Relaxed structures: Zn2HfSnN4

Hydrostatic pressure was applied to Zn2HfSnN4. The atoms and the lattice relaxed at each pressure.

Zn2HfSnN4 (Pc), at 4 GPa, relaxed in PBE:
{"group": "Pc", "cell": {"a": 5.439, "b": 6.726, "c": 5.885, "beta": 90.21}, "sites": [["Hf", "2a", 0.4971, 0.127, 0.0913], ["N", "2a", 0.3775, 0.1203, 0.4214], ["N", "2a", 0.3812, 0.3767, 0.9184], ["N", "2a", 0.8737, 0.3706, 0.5779], ["N", "2a", 0.8763, 0.1278, 0.0814], ["Sn", "2a", 0.9998, 0.378, 0.9095], ["Zn", "2a", 0.4967, 0.3718, 0.584], ["Zn", "2a", 0.9997, 0.1217, 0.416]]}

Zn2HfSnN4 (Pc), at 8 GPa, relaxed in PBE:
{"group": "Pc", "cell": {"a": 5.39, "b": 6.668, "c": 5.843, "beta": 90.22}, "sites": [["Hf", "2a", 0.497, 0.1273, 0.0922], ["N", "2a", 0.3764, 0.121, 0.4229], ["N", "2a", 0.3822, 0.3777, 0.9176], ["N", "2a", 0.8731, 0.3699, 0.5768], ["N", "2a", 0.8776, 0.1275, 0.082], ["Sn", "2a", 0.9998, 0.3782, 0.9085], ["Zn", "2a", 0.4966, 0.3717, 0.5844], ["Zn", "2a", 0.9993, 0.1214, 0.4156]]}

Zn2HfSnN4 (Pc), at 16 GPa, relaxed in PBE:
{"group": "Pc", "cell": {"a": 5.306, "b": 6.568, "c": 5.773, "beta": 90.24}, "sites": [["Hf", "2a", 0.4967, 0.1281, 0.0943], ["N", "2a", 0.3745, 0.1219, 0.4257], ["N", "2a", 0.384, 0.3796, 0.9164], ["N", "2a", 0.8723, 0.3687, 0.5748], ["N", "2a", 0.88, 0.1274, 0.0827], ["Sn", "2a", 0.9997, 0.3787, 0.9063], ["Zn", "2a", 0.4965, 0.3713, 0.5852], ["Zn", "2a", 0.9984, 0.1205, 0.4146]]}
